Relaxed structures: Eu2OTe

A uniaxial stress strained Eu2OTe along [11-20]. Positive strain is tensile. Indices refer to the conventional cell of the ordered crystal (R-3m). The atoms and the rest of the lattice relaxed, so that the only stress is the imposed one.

Eu2OTe (R-3m), +0.8% uniaxial strain along [11-20], spin-polarized, relaxed in PBE (VASP):
{"group": "C2/m", "cell": {"a": 6.903, "b": 4.036, "c": 7.298, "beta": 108.36}, "sites": [["Eu", "4i", 0.2332, 0.5, 0.1908], ["O", "2a", 0, 0, 0], ["Te", "2d", 0, 0.5, 0.5]]}

Eu2OTe (R-3m), +1.6% uniaxial strain along [11-20], spin-polarized, relaxed in PBE (VASP):
{"group": "C2/m", "cell": {"a": 6.878, "b": 4.068, "c": 7.287, "beta": 108.3}, "sites": [["Eu", "4i", 0.2359, 0.5, 0.191], ["O", "2a", 0, 0, 0], ["Te", "2d", 0, 0.5, 0.5]]}

Eu2OTe (R-3m), +2.4% uniaxial strain along [11-20], spin-polarized, relaxed in PBE (VASP):
{"group": "C2/m", "cell": {"a": 6.856, "b": 4.1, "c": 7.275, "beta": 108.26}, "sites": [["Eu", "4i", 0.2387, 0.5, 0.1912], ["O", "2a", 0, 0, 0], ["Te", "2d", 0, 0.5, 0.5]]}

Eu2OTe (R-3m), +2.4% uniaxial strain along [11-20], other dimensions held, spin-polarized, relaxed in PBE (VASP):
{"group": "C2/m", "cell": {"a": 6.935, "b": 4.1, "c": 7.311, "beta": 108.43}, "sites": [["Eu", "4i", 0.2366, 0.5, 0.1914], ["O", "2a", 0, 0, 0], ["Te", "2d", 0, 0.5, 0.5]]}
